Computed properties of Ba4Ga6O12S (I-43m)

This crystal was built from Sr4Al6O12S (I-43m) by replacing Al by Ga, then replacing Sr by Ba.

Method
r2SCAN: meta-GGA DFT (VASP), gave the structure
HSE06: hybrid DFT (VASP), at the r2SCAN geometry
PBEsol: plane-wave DFT (VASP), relaxed for itself
SevenNet-l3i5+D3(BJ): machine-learned potential, relaxed for itself

Computing times, on virtual CPUs of a shared Intel Xeon server
Method | k-points | One run
r2SCAN (VASP) | 3×3×3 | 8.2 min on 2 CPUs
PBEsol (VASP) | 3×3×3 | 8.4 min on 1 CPU
mBJ (VASP) | 3×3×3 | 10 min on 4 CPUs
mTASK (VASP) | 3×3×3 | 12 min on 2 CPUs
DD-r2SCANH (VASP) | 2×2×2 | 9.5 min on 16 CPUs
HSE06 (VASP) | 2×2×2 | 7.2 min on 16 CPUs
SevenNet-l3i5+D3(BJ) | n/a | 1.4 s on 1 CPU
One run is the wall time to compute the 23-atom cell from scratch, at fixed geometry with those k-points, plus any analysis of its bands, orbitals and charges, which differs between methods. One run of DD-r2SCANH (VASP) leaves out the run for its permittivity.

The formation energy's elemental references include the S8 molecule. Optical values are for the mean permittivity over polarisations, from direct transitions, broadened by 0.1 eV or more, and lack excitons, local fields and phonons. They have a k-mesh of their own (4×4×4), which can leave them a few per cent off. For HSE06 they come from the transitions of r2SCAN, all moved by the difference between the direct gaps, which can jump by a few tenths of an eV where that gap changes its k-point or its bands. The onset of absorption is not the band gap. In tests on known crystals, it was typically 23% too low in PBEsol and 8% too low in r2SCAN, but 9% too high with the hybrid HSE06. In tests on transparent crystals, the index at 589 nm was typically 11% too high in PBEsol and 6% too high in r2SCAN, and 3 or 4% off with the hybrid HSE06. In tests on known crystals, the index and extinction at 193 nm were typically 0.1 off, and at times 0.6. A method whose gap is too narrow can find absorption in a crystal that is really transparent at that wavelength.

Structure
Cubic, I-43m (No. 217), with a = 9.746 Å
O 24g (0.047, 0.342, 0.342)
Ga 12d (0, 1/4, 1/2)
S 2a (0, 0, 0)
Ba 8c (0.316, 0.316, 0.316)

Ba has 3 O at 2.64 and 1 S at 3.11 Å; Ga has 4 O at 1.84 Å.

Properties
Property | r2SCAN | HSE06 | PBEsol | SevenNet-l3i5+D3(BJ)
Band gap (eV) | 2.71 | 3.48 | 2.28 | n/a
Formation energy (eV/atom) | −2.434 | n/a | −2.269 | −2.231
Volume per atom (Å³) | 20.12 | n/a | 19.79 | 20.23
Onset of strong absorption (10 per μm), in eV | 4.55 | 5.09 | 4.17 | n/a
Reflectance at 589 nm (%) | 8.4 | 7.4 | 10.1 | n/a
Refractive index at 589 nm | 1.82 | 1.75 | 1.93 | n/a
Extinction coefficient at 193 nm | 0.48 | 0.46 | 0.47 | n/a
Bulk modulus (GPa) | n/a | n/a | n/a | 69
Harmonic-mean electron mass (m_e) | 0.415 | n/a | 0.415 | n/a

In r2SCAN the valence edge is mainly S p; the conduction edge is mainly Ga s and O s. The hybrid DD-r2SCANH in the program VASP disagrees on the band gap, giving 4.77 eV. mBJ in the program VASP disagrees on the band gap, giving 4.67 eV.

Stability
At 0 K, SevenNet-l3i5+D3(BJ) finds no imaginary vibration at the zone centre.